Ba2Zn3HgAl2Ge2 (C2)

Ba2Zn3HgAl2Ge2 was derived from BaZn2AlGe (Imm2) by replacing 25% of the Zn by Hg in an ordered pattern.

VASP relaxed the cell in r2SCAN, with PBE PAW potentials (Al, Zn, Ge_d, Ba_sv_GW, Hg), a 520 eV cutoff, Gaussian smearing of 0.1 eV. That geometry also served for SG4 (VASP). A copy was also relaxed with PBEsol (VASP) and the machine-learned potential PET-OMat-S.

Computing times, on virtual CPUs of a shared Intel Xeon server
Method | k-points | One run
r2SCAN (VASP) | 6×6×6 | 6.2 min on 16 CPUs
PBEsol (VASP) | 6×6×6 | 2.8 min on 8 CPUs
SG4 (VASP) | 6×6×6 | 3.9 min on 6 CPUs
PET-OMat-S | n/a | under 1 s on 1 CPU
One run is the wall time to compute the 10-atom cell from scratch, at fixed geometry with those k-points, plus any analysis of its bands, orbitals and charges, which differs between methods.

SG4 is a GGA for solids, built on the semiclassical atom's expansion to fourth order. The density of states is a broadened average over interpolated bands, and can be 20% or more from the value at the Fermi level itself.

The crystal is monoclinic (C2). Its primitive cell in extended XYZ format, in Å:
10
Lattice="4.3895 4.505 0 4.3887 -4.5042 0 -2.1947 -2.2525 -5.7192" pbc="T T T"
Al 6.585 -0.11 -2.837
Al 2.193 0.111 -2.837
Hg 2.194 -2.252 -1.504
Zn 2.195 2.252 -1.33
Zn 4.54 -2.25 -2.865
Zn 4.238 2.251 -2.865
Ge 0 0 -4.38
Ge 4.389 0 -4.328
Ba 0 0 -0.018
Ba 2.194 -2.252 -5.638

At 0 K, PET-OMat-S finds no imaginary vibration in a supercell of 80 atoms. Its r2SCAN energy of mixing from BaZn2AlGe and BaHg2AlGe in the Imm2 structure is −17 meV/atom.

Formation energy (eV/atom): r2SCAN gives −0.389, PBEsol gives −0.379, PET-OMat-S gives −0.349
Volume per atom (Å³): r2SCAN gives 22.62, PBEsol gives 21.89, PET-OMat-S gives 23.36
Bulk modulus (GPa): PET-OMat-S gives 47
Density of states within 0.4 eV of E_F (states/eV per atom): r2SCAN gives 0.30, PBEsol gives 0.33, SG4 gives 0.34

It has no band gap in r2SCAN.